Relaxed structures: MgB2ZrO6

Biaxial strain was applied to MgB2ZrO6 in the (0001) plane. Positive strain is tensile. The atoms and the rest of the lattice relaxed, so that the only stress is the imposed one.

MgB2ZrO6 (R-3), -0.75% biaxial strain in the (0001) plane, relaxed in PBEsol (VASP):
{"group": "R-3", "cell": {"a": 4.721, "c": 15.198}, "sites": [["B", "6c", 0, 0, 0.2517], ["Mg", "3a", 0, 0, 0], ["O", "18f", 0.0018, 0.2934, 0.2503], ["Zr", "3b", 0, 0, 0.5]]}

MgB2ZrO6 (R-3), -1.5% biaxial strain in the (0001) plane, relaxed in PBEsol (VASP):
{"group": "R-3", "cell": {"a": 4.685, "c": 15.306}, "sites": [["B", "6c", 0, 0, 0.252], ["Mg", "3a", 0, 0, 0], ["O", "18f", 0.0007, 0.7061, 0.2505], ["Zr", "3b", 0, 0, 0.5]]}

MgB2ZrO6 (R-3), -2.25% biaxial strain in the (0001) plane, relaxed in PBEsol (VASP):
{"group": "R-3", "cell": {"a": 4.649, "c": 15.418}, "sites": [["B", "6c", 0, 0, 0.2522], ["Mg", "3a", 0, 0, 0], ["O", "18f", 0.0003, 0.7042, 0.7494], ["Zr", "3b", 0, 0, 0.5]]}

MgB2ZrO6 (R-3), -2.25% biaxial strain in the (0001) plane, other dimensions held, relaxed in PBEsol (VASP):
{"group": "R-3", "cell": {"a": 4.649, "c": 15.093}, "sites": [["B", "6c", 0, 0, 0.2528], ["Mg", "3a", 0, 0, 0], ["O", "18f", 0.0013, 0.7052, 0.7489], ["Zr", "3b", 0, 0, 0.5]]}
